Relaxed structures: MgPd5Al4

In MgPd5Al4, every Mg atom was replaced by Sc, Zn or Ag. Each began in the structure of MgPd5Al4, and the atoms and the lattice relaxed within its symmetry.

MgPd5Al4 (P4/mmm), relaxed in LDA (VASP):
{"group": "P4/mmm", "cell": {"a": 3.026, "c": 15.394}, "sites": [["Al", "2g", 0, 0, 0.2053], ["Al", "2g", 0, 0, 0.4022], ["Mg", "1a", 0, 0, 0], ["Pd", "1d", 0.5, 0.5, 0.5], ["Pd", "2h", 0.5, 0.5, 0.1136], ["Pd", "2h", 0.5, 0.5, 0.3056]]}

MgPd5Al4 (P4/mmm), relaxed in r2SCAN+rVV10 (our DFT code):
{"group": "P4/mmm", "cell": {"a": 3.049, "c": 15.522}, "sites": [["Al", "2g", 0, 0, 0.2059], ["Al", "2g", 0, 0, 0.4023], ["Mg", "1a", 0, 0, 0], ["Pd", "1d", 0.5, 0.5, 0.5], ["Pd", "2h", 0.5, 0.5, 0.1138], ["Pd", "2h", 0.5, 0.5, 0.3058]]}

ScPd5Al4 (P4/mmm), relaxed in LDA (VASP):
{"group": "P4/mmm", "cell": {"a": 3.039, "c": 15.577}, "sites": [["Al", "2g", 0, 0, 0.2116], ["Al", "2g", 0, 0, 0.4048], ["Pd", "1d", 0.5, 0.5, 0.5], ["Pd", "2h", 0.5, 0.5, 0.1198], ["Pd", "2h", 0.5, 0.5, 0.3101], ["Sc", "1a", 0, 0, 0]]}

ScPd5Al4 (P4/mmm), relaxed in r2SCAN+rVV10 (our DFT code):
{"group": "P4/mmm", "cell": {"a": 3.067, "c": 15.704}, "sites": [["Al", "2g", 0, 0, 0.2124], ["Al", "2g", 0, 0, 0.4051], ["Pd", "1d", 0.5, 0.5, 0.5], ["Pd", "2h", 0.5, 0.5, 0.1209], ["Pd", "2h", 0.5, 0.5, 0.3106], ["Sc", "1a", 0, 0, 0]]}

ZnPd5Al4 (P4/mmm), relaxed in PBEsol (our DFT code):
{"group": "P4/mmm", "cell": {"a": 3.033, "c": 15.227}, "sites": [["Al", "2g", 0, 0, 0.1981], ["Al", "2g", 0, 0, 0.3996], ["Pd", "1d", 0.5, 0.5, 0.5], ["Pd", "2h", 0.5, 0.5, 0.1026], ["Pd", "2h", 0.5, 0.5, 0.2997], ["Zn", "1a", 0, 0, 0]]}

ZnPd5Al4 (P4/mmm), relaxed in LDA (VASP):
{"group": "P4/mmm", "cell": {"a": 3.011, "c": 15.117}, "sites": [["Al", "2g", 0, 0, 0.1978], ["Al", "2g", 0, 0, 0.3995], ["Pd", "1d", 0.5, 0.5, 0.5], ["Pd", "2h", 0.5, 0.5, 0.1022], ["Pd", "2h", 0.5, 0.5, 0.2994], ["Zn", "1a", 0, 0, 0]]}

ZnPd5Al4 (P4/mmm), relaxed in r2SCAN+rVV10 (our DFT code):
{"group": "P4/mmm", "cell": {"a": 3.034, "c": 15.238}, "sites": [["Al", "2g", 0, 0, 0.1984], ["Al", "2g", 0, 0, 0.3997], ["Pd", "1d", 0.5, 0.5, 0.5], ["Pd", "2h", 0.5, 0.5, 0.1026], ["Pd", "2h", 0.5, 0.5, 0.2998], ["Zn", "1a", 0, 0, 0]]}

AgPd5Al4 (P4/mmm), relaxed in PBEsol (our DFT code):
{"group": "P4/mmm", "cell": {"a": 3.001, "c": 15.953}, "sites": [["Ag", "1a", 0, 0, 0], ["Al", "2g", 0, 0, 0.2056], ["Al", "2g", 0, 0, 0.4022], ["Pd", "1d", 0.5, 0.5, 0.5], ["Pd", "2h", 0.5, 0.5, 0.1175], ["Pd", "2h", 0.5, 0.5, 0.306]]}

AgPd5Al4 (P4/mmm), relaxed in LDA (VASP):
{"group": "P4/mmm", "cell": {"a": 2.978, "c": 15.828}, "sites": [["Ag", "1a", 0, 0, 0], ["Al", "2g", 0, 0, 0.205], ["Al", "2g", 0, 0, 0.402], ["Pd", "1d", 0.5, 0.5, 0.5], ["Pd", "2h", 0.5, 0.5, 0.1165], ["Pd", "2h", 0.5, 0.5, 0.3055]]}

AgPd5Al4 (P4/mmm), relaxed in r2SCAN+rVV10 (our DFT code):
{"group": "P4/mmm", "cell": {"a": 3.005, "c": 15.963}, "sites": [["Ag", "1a", 0, 0, 0], ["Al", "2g", 0, 0, 0.2066], ["Al", "2g", 0, 0, 0.4025], ["Pd", "1d", 0.5, 0.5, 0.5], ["Pd", "2h", 0.5, 0.5, 0.1182], ["Pd", "2h", 0.5, 0.5, 0.3066]]}

ZnPd5Al4 (P4/mmm), held on the lattice of MgPd5Al4, relaxed in r2SCAN (our DFT code):
{"group": "P4/mmm", "cell": {"a": 3.058, "c": 15.572}, "sites": [["Al", "2g", 0, 0, 0.1991], ["Al", "2g", 0, 0, 0.3999], ["Pd", "1d", 0.5, 0.5, 0.5], ["Pd", "2h", 0.5, 0.5, 0.104], ["Pd", "2h", 0.5, 0.5, 0.3004], ["Zn", "1a", 0, 0, 0]]}

ZnPd5Al4 (P4/mmm), held on the lattice of MgPd5Al4, relaxed in PBEsol (our DFT code):
{"group": "P4/mmm", "cell": {"a": 3.047, "c": 15.545}, "sites": [["Al", "2g", 0, 0, 0.1985], ["Al", "2g", 0, 0, 0.3997], ["Pd", "1d", 0.5, 0.5, 0.5], ["Pd", "2h", 0.5, 0.5, 0.1036], ["Pd", "2h", 0.5, 0.5, 0.3], ["Zn", "1a", 0, 0, 0]]}

ZnPd5Al4 (P4/mmm), held on the lattice of MgPd5Al4, relaxed in LDA (VASP):
{"group": "P4/mmm", "cell": {"a": 3.026, "c": 15.397}, "sites": [["Al", "2g", 0, 0, 0.198], ["Al", "2g", 0, 0, 0.3995], ["Pd", "1d", 0.5, 0.5, 0.5], ["Pd", "2h", 0.5, 0.5, 0.1029], ["Pd", "2h", 0.5, 0.5, 0.2997], ["Zn", "1a", 0, 0, 0]]}

ZnPd5Al4 (P4/mmm), held on the lattice of MgPd5Al4, relaxed in r2SCAN+rVV10 (our DFT code):
{"group": "P4/mmm", "cell": {"a": 3.049, "c": 15.522}, "sites": [["Al", "2g", 0, 0, 0.1987], ["Al", "2g", 0, 0, 0.3998], ["Pd", "1d", 0.5, 0.5, 0.5], ["Pd", "2h", 0.5, 0.5, 0.1034], ["Pd", "2h", 0.5, 0.5, 0.3001], ["Zn", "1a", 0, 0, 0]]}
